Relaxed structures: YCuAsP

The amount of Pb in YCuAsP was varied, by putting it in place of one As atom in cells of 32 and 16 atoms. In each cell the atoms and the lattice relaxed.

YCuAsP (P4/nmm), relaxed in PBEsol (VASP):
{"group": "P4/nmm", "origin": 2, "cell": {"a": 3.778, "c": 9.633}, "sites": [["As", "2a", 0.25, 0.75, 0], ["Cu", "2b", 0.25, 0.75, 0.5], ["P", "2c", 0.25, 0.25, 0.3479], ["Y", "2c", 0.25, 0.25, 0.7566]]}

YCuAsP (P4/nmm), relaxed in r2SCAN (GPAW):
{"group": "P4/nmm", "origin": 2, "cell": {"a": 3.808, "c": 9.814}, "sites": [["As", "2a", 0.25, 0.75, 0], ["Cu", "2b", 0.25, 0.75, 0.5], ["P", "2c", 0.25, 0.25, 0.349], ["Y", "2c", 0.25, 0.25, 0.7585]]}

Pb substituting for As in YCuAsP (P4/nmm), 12.5% Pb, relaxed in PBEsol (VASP):
{"group": "I-4m2", "cell": {"a": 7.625, "c": 19.29}, "sites": [["As", "2b", 0, 0, 0.5], ["As", "4f", 0, 0.5, 0.5008], ["As", "8g", 0.2427, 0.2427, 0.5], ["Cu", "2c", 0, 0.5, 0.25], ["Cu", "2d", 0, 0.5, 0.75], ["Cu", "4e", 0, 0, 0.2494], ["Cu", "8h", 0.2482, 0.2518, 0.25], ["P", "8i", 0, 0.2482, 0.6754], ["P", "8i", 0, 0.2501, 0.1738], ["Pb", "2a", 0, 0, 0], ["Y", "8i", 0, 0.2505, 0.3776], ["Y", "8i", 0, 0.2562, 0.8749]]}

Pb substituting for As in YCuAsP (P4/nmm), 25% Pb, relaxed in PBEsol (VASP):
{"group": "I-42m", "cell": {"a": 5.463, "c": 19.143}, "sites": [["As", "2b", 0, 0, 0.5], ["As", "4c", 0, 0.5, 0], ["Cu", "4d", 0, 0.5, 0.25], ["Cu", "4e", 0, 0, 0.2494], ["P", "8i", 0.2476, 0.2476, 0.8248], ["Pb", "2a", 0, 0, 0], ["Y", "8i", 0.2423, 0.2423, 0.6254]]}

Pb substituting for As in YCuAsP (P4/nmm), 25% Pb, relaxed in r2SCAN (GPAW):
{"group": "I-42m", "cell": {"a": 5.501, "c": 19.55}, "sites": [["As", "2b", 0, 0, 0.5], ["As", "4c", 0, 0.5, 0], ["Cu", "4d", 0, 0.5, 0.25], ["Cu", "4e", 0, 0, 0.2493], ["P", "8i", 0.2482, 0.2482, 0.824], ["Pb", "2a", 0, 0, 0], ["Y", "8i", 0.2426, 0.2426, 0.6242]]}
